Computed properties of FeSnNi6 (P4/mmm)

This crystal was derived from MnNi3 (Pm-3m) by making a 2 + 2 superlattice of Mn and Sn (001) planes, then replacing Mn by Fe.

Method
We optimised the atoms and lattice with plane-wave r2SCAN in VASP, keeping the symmetry. We then ran SOGGA (VASP) on the result. For comparison we relaxed it with PBEsol (VASP) and the machine-learned potential MACE-MPA-0.

Computing times, on virtual CPUs of a shared Intel Xeon server
Method | k-points | One run
r2SCAN (VASP) | 8×8×2 | not given
PBEsol (VASP) | 8×8×2 | not given
SOGGA (VASP) | 8×8×2 | not given
rSCAN (VASP) | 8×8×2 | not given
MACE-MPA-0 | n/a | under 1 s on 1 CPU
PBEsol+DMFT (w2dynamics) | 10×10×2 | 18 min on 16 CPUs
One run is the wall time to compute the 16-atom cell from scratch, at fixed geometry with those k-points, plus any analysis of its bands, orbitals and charges, which differs between methods. DMFT's k-points and times are for primitive cells, which can have fewer atoms, and one run covers its bands and all the iterations of its loop.

r2SCAN tends to overstate a metal's moments. Optical values are for the mean permittivity over polarisations, from direct transitions, broadened by 0.1 eV or more, and lack excitons, local fields and phonons. They have a k-mesh of their own (12×12×4), which can leave them a few per cent off. Free electrons have Gaussian fillings of 0.2 eV here, and an assumed damping of 0.1 eV. In tests on known metals, the reflectance of orange or red light was typically 5 points off, but up to 30 in coloured ones such as copper and gold. In tests on known crystals, the index and extinction at 193 nm were typically 0.1 off, and at times 0.6. SOGGA is a GGA for solids, which keeps the gradient expansion to second order. The spins were started parallel, and another order may lie lower.

Properties
Property | r2SCAN | PBEsol | MACE-MPA-0 | SOGGA
Formation energy (eV/atom) | −0.118 | −0.138 | −0.126 | n/a
Spin moment per atom (μB) | 0.71 | 0.61 | n/a | 0.63
Volume per atom (Å³) | 11.74 | 11.53 | 12.00 | n/a
Reflectance at 589 nm (%) | 69.7 | 67.7 | n/a | 67.5
Refractive index at 589 nm | 2.38 | 2.31 | n/a | 2.28
Extinction coefficient at 193 nm | 2.03 | 2.04 | n/a | 2.03
Bulk modulus (GPa) | n/a | n/a | 187 | n/a

It has no band gap in r2SCAN, and the states at the Fermi level are mainly Ni d. Dynamical mean-field theory (PBEsol+DMFT in w2dynamics; U = 6.6 eV and J = 0.82 eV on Fe d; U = 8.5 eV and J = 0.93 eV on Ni d) describes the paramagnet at 600 K. Such results depend on U and J. The paramagnet is a bad metal, in which d electrons of Fe scatter too strongly to form quasiparticles, so it has no mass enhancement. It has unscreened d moments of up to 2.6 μB.

Stability
At 0 K, MACE-MPA-0 finds no imaginary vibration in a supercell of 64 atoms.

Structure
{"space_group": "P4/mmm (No. 123)", "abc_angstrom": [3.62, 3.62, 14.339], "angles": [90, 90, 90], "sites": [["Sn", "2g", 0, 0, 0.1317], ["Fe", "2g", 0, 0, 0.3816], ["Ni", "2f", 0, 0.5, 0], ["Ni", "4i", 0, 0.5, 0.2652], ["Ni", "2e", 0, 0.5, 0.5], ["Ni", "2h", 0.5, 0.5, 0.1305], ["Ni", "2h", 0.5, 0.5, 0.3812]]}